Relaxed structures: Be5ZnO6

Biaxial strain was applied to Be5ZnO6 in the (001) plane. Positive strain is tensile. Indices refer to the conventional cell of the ordered crystal (Cm). On the hexagonal axes of the simpler crystal in which Be and Zn aren't told apart, (001) is of the type {0001}. The atoms and the rest of the lattice relaxed, so that the only stress is the imposed one.

Be5ZnO6 (Cm), -1% biaxial strain in the (001) plane, relaxed in PBE (VASP):
{"group": "Cm", "cell": {"a": 14.647, "b": 2.752, "c": 4.588, "beta": 90.16}, "sites": [["Be", "2a", 0.0504, 0.5, 0.5127], ["Be", "2a", 0.227, 0, 0.5023], ["Be", "2a", 0.2848, 0.5, 0.994], ["Be", "2a", 0.3888, 0.5, 0.495], ["Be", "2a", 0.4382, 0, 0.9944], ["O", "2a", 0.037, 0.5, 0.8567], ["O", "2a", 0.1125, 0, 0.4317], ["O", "2a", 0.2377, 0, 0.8632], ["O", "2a", 0.2787, 0.5, 0.3676], ["O", "2a", 0.3876, 0.5, 0.8694], ["O", "2a", 0.4426, 0, 0.368], ["Zn", "2a", 0.1146, 0, 0.0101]]}

Be5ZnO6 (Cm), +1% biaxial strain in the (001) plane, relaxed in PBE (VASP):
{"group": "Cm", "cell": {"a": 14.943, "b": 2.808, "c": 4.541, "beta": 90.08}, "sites": [["Be", "2a", 0.0501, 0.5, 0.5108], ["Be", "2a", 0.2275, 0, 0.5013], ["Be", "2a", 0.2852, 0.5, 0.9942], ["Be", "2a", 0.3887, 0.5, 0.4959], ["Be", "2a", 0.4383, 0, 0.995], ["O", "2a", 0.0367, 0.5, 0.8594], ["O", "2a", 0.1124, 0, 0.4313], ["O", "2a", 0.2381, 0, 0.8652], ["O", "2a", 0.2789, 0.5, 0.3691], ["O", "2a", 0.3876, 0.5, 0.8712], ["O", "2a", 0.4421, 0, 0.3698], ["Zn", "2a", 0.1146, 0, 0.0018]]}

Be5ZnO6 (Cm), +2% biaxial strain in the (001) plane, relaxed in PBE (VASP):
{"group": "Cm", "cell": {"a": 15.091, "b": 2.836, "c": 4.518, "beta": 90.04}, "sites": [["Be", "2a", 0.0499, 0.5, 0.5099], ["Be", "2a", 0.2279, 0, 0.501], ["Be", "2a", 0.2853, 0.5, 0.9943], ["Be", "2a", 0.3887, 0.5, 0.4964], ["Be", "2a", 0.4383, 0, 0.9953], ["O", "2a", 0.0365, 0.5, 0.8607], ["O", "2a", 0.1122, 0, 0.4311], ["O", "2a", 0.2383, 0, 0.8662], ["O", "2a", 0.279, 0.5, 0.3699], ["O", "2a", 0.3876, 0.5, 0.8721], ["O", "2a", 0.4418, 0, 0.3707], ["Zn", "2a", 0.1145, 0, 0.9976]]}

Be5ZnO6 (Cm), +2% biaxial strain in the (001) plane, other dimensions held, relaxed in PBE (VASP):
{"group": "Cm", "cell": {"a": 15.091, "b": 2.836, "c": 4.564, "beta": 90.12}, "sites": [["Be", "2a", 0.0501, 0.5, 0.5111], ["Be", "2a", 0.2277, 0, 0.5017], ["Be", "2a", 0.2853, 0.5, 0.994], ["Be", "2a", 0.3887, 0.5, 0.496], ["Be", "2a", 0.4385, 0, 0.9948], ["O", "2a", 0.0367, 0.5, 0.8596], ["O", "2a", 0.1122, 0, 0.4306], ["O", "2a", 0.238, 0, 0.8656], ["O", "2a", 0.279, 0.5, 0.3695], ["O", "2a", 0.3875, 0.5, 0.8716], ["O", "2a", 0.442, 0, 0.37], ["Zn", "2a", 0.1144, 0, 0.0004]]}
